Relaxed structures: Hf2ZrSnSe8

In Hf2ZrSnSe8, one Se atom in 24 (site 3 of 8) was replaced by As or Br. All runs used one cell of 36 atoms, in which the atoms and the lattice relaxed.

As substituting for Se (site 3 of 8) in Hf2ZrSnSe8 (P3m1), 1 in 24, relaxed in r2SCAN+D3(BJ):
{"group": "P31m", "cell": {"a": 6.547, "c": 24.49}, "sites": [["As", "1a", 0, 0, 0.5644], ["Hf", "3c", 0, 0.3288, 0.5016], ["Hf", "3c", 0, 0.3332, 0.252], ["Se", "1a", 0, 0, 0.0644], ["Se", "1a", 0, 0, 0.315], ["Se", "1a", 0, 0, 0.8114], ["Se", "2b", "1/3", "2/3", 0.0644], ["Se", "2b", "1/3", "2/3", 0.3151], ["Se", "2b", "1/3", "2/3", 0.5638], ["Se", "2b", "1/3", "2/3", 0.8114], ["Se", "3c", 0, 0.6654, 0.438], ["Se", "3c", 0, 0.6666, 0.9362], ["Se", "3c", 0, 0.6666, 0.189], ["Se", "3c", 0, 0.667, 0.6816], ["Sn", "3c", 0, 0.3333, 0.7465], ["Zr", "3c", 0, 0.3333, 0.0002]]}

As substituting for Se (site 3 of 8) in Hf2ZrSnSe8 (P3m1), 1 in 24, relaxed in rVV10:
{"group": "P31m", "cell": {"a": 6.642, "c": 24.458}, "sites": [["As", "1a", 0, 0, 0.566], ["Hf", "3c", 0, 0.6668, 0.2517], ["Hf", "3c", 0, 0.6718, 0.5014], ["Se", "1a", 0, 0, 0.0654], ["Se", "1a", 0, 0, 0.3158], ["Se", "1a", 0, 0, 0.8139], ["Se", "2b", "1/3", "2/3", 0.0654], ["Se", "2b", "1/3", "2/3", 0.3158], ["Se", "2b", "1/3", "2/3", 0.5647], ["Se", "2b", "1/3", "2/3", 0.8141], ["Se", "3c", 0, 0.333, 0.6799], ["Se", "3c", 0, 0.3334, 0.1875], ["Se", "3c", 0, 0.3335, 0.9352], ["Se", "3c", 0, 0.3349, 0.4368], ["Sn", "3c", 0, 0.6666, 0.7469], ["Zr", "3c", 0, 0.6666, 0.0003]]}

Br substituting for Se (site 3 of 8) in Hf2ZrSnSe8 (P3m1), 1 in 24, spin-polarized, relaxed in r2SCAN+D3(BJ):
{"group": "P31m", "cell": {"a": 6.538, "c": 24.859}, "sites": [["Br", "1a", 0, 0, 0.4377], ["Hf", "3c", 0, 0.6448, 0.5031], ["Hf", "3c", 0, 0.6665, 0.7507], ["Se", "1a", 0, 0, 0.1848], ["Se", "1a", 0, 0, 0.6883], ["Se", "1a", 0, 0, 0.9357], ["Se", "2b", "1/3", "2/3", 0.1849], ["Se", "2b", "1/3", "2/3", 0.4382], ["Se", "2b", "1/3", "2/3", 0.6881], ["Se", "2b", "1/3", "2/3", 0.9357], ["Se", "3c", 0, 0.3231, 0.5639], ["Se", "3c", 0, 0.3332, 0.3128], ["Se", "3c", 0, 0.3333, 0.8126], ["Se", "3c", 0, 0.3333, 0.0624], ["Sn", "3c", 0, 0.6669, 0.2486], ["Zr", "3c", 0, 0.6667, 0.9991]]}

Br substituting for Se (site 3 of 8) in Hf2ZrSnSe8 (P3m1), 1 in 24, spin-polarized, relaxed in rVV10:
{"group": "P31m", "cell": {"a": 6.632, "c": 24.806}, "sites": [["Br", "1a", 0, 0, 0.5632], ["Hf", "3c", 0, 0.6434, 0.4967], ["Hf", "3c", 0, 0.6665, 0.2495], ["Se", "1a", 0, 0, 0.0654], ["Se", "1a", 0, 0, 0.313], ["Se", "1a", 0, 0, 0.8173], ["Se", "2b", "1/3", "2/3", 0.0654], ["Se", "2b", "1/3", "2/3", 0.3133], ["Se", "2b", "1/3", "2/3", 0.563], ["Se", "2b", "1/3", "2/3", 0.8171], ["Se", "3c", 0, 0.3225, 0.4348], ["Se", "3c", 0, 0.3332, 0.6848], ["Se", "3c", 0, 0.3333, 0.1863], ["Se", "3c", 0, 0.3333, 0.9367], ["Sn", "3c", 0, 0.6669, 0.7513], ["Zr", "3c", 0, 0.6667, 0.001]]}
